Computed properties of TiWMo2Se4Te4 (Cm)

This crystal was built from WMoSe2Te2 (C2/m; itself made from MoSeTe by substitution) by replacing 50% of the W by Ti in an ordered pattern.

VASP relaxed the cell in r2SCAN+D3(BJ), with PBE PAW potentials (Ti_sv, Se, Mo_sv, Te, W_sv), a 450 eV cutoff, Gaussian smearing of 0.1 eV. A copy was also relaxed with rev-vdW-DF2 (VASP) and vdW-DF2 (VASP).

Computing times, on virtual CPUs of a shared Intel Xeon server
Method | k-points | One run
r2SCAN+D3(BJ) (VASP) | 8×5×8 | 2.4 min on 16 CPUs
rev-vdW-DF2 (VASP) | 8×5×8 | 2.8 min on 8 CPUs
vdW-DF2 (VASP) | 8×5×8 | 3.9 min on 16 CPUs
HSE06+D3(BJ) (VASP) | 5×3×5 | 59 min on 16 CPUs
One run is the wall time to compute the 12-atom cell from scratch, at fixed geometry with those k-points, plus any analysis of its bands, orbitals and charges, which differs between methods.

vdW-DF2 is the second nonlocal van der Waals functional, made for molecules. The density of states is a broadened average over interpolated bands, and can be 20% or more from the value at the Fermi level itself.

data_TiWMo2Se4Te4
_symmetry_space_group_name_H-M 'Cm'
_symmetry_Int_Tables_number 8
_cell_length_a 27.595
_cell_length_b 3.453
_cell_length_c 5.995
_cell_angle_alpha 90
_cell_angle_beta 102.5
_cell_angle_gamma 90
loop_
_atom_site_label
_atom_site_fract_x
_atom_site_fract_y
_atom_site_fract_z
Se1 0.3059 0 0.638
Se2 0.6926 0 0.3581
Se3 0.8092 0 0.1418
Se4 0.1928 0 0.8581
Mo1 0.3663 0 0.024
Mo2 0.6335 0 0.9648
Te1 0.5655 0 0.2315
Te2 0.4372 0 0.77
Te3 0.0652 0 0.731
Te4 0.9337 0 0.2649
Ti1 0.8642 0 0.55
W1 0.1341 0 0.4679

Property | Method and value
Formation energy (eV/atom) | r2SCAN+D3(BJ) gives −0.535, rev-vdW-DF2 gives −0.469, vdW-DF2 gives −0.364
Volume per atom (Å³) | r2SCAN+D3(BJ) gives 23.24, rev-vdW-DF2 gives 23.18, vdW-DF2 gives 26.89
Density of states within 0.4 eV of E_F (states/eV per atom) | r2SCAN+D3(BJ) gives 0.35, rev-vdW-DF2 gives 0.44, vdW-DF2 gives 0.46

It has no band gap in r2SCAN+D3(BJ), and the states at the Fermi level are mainly Mo d and Ti d.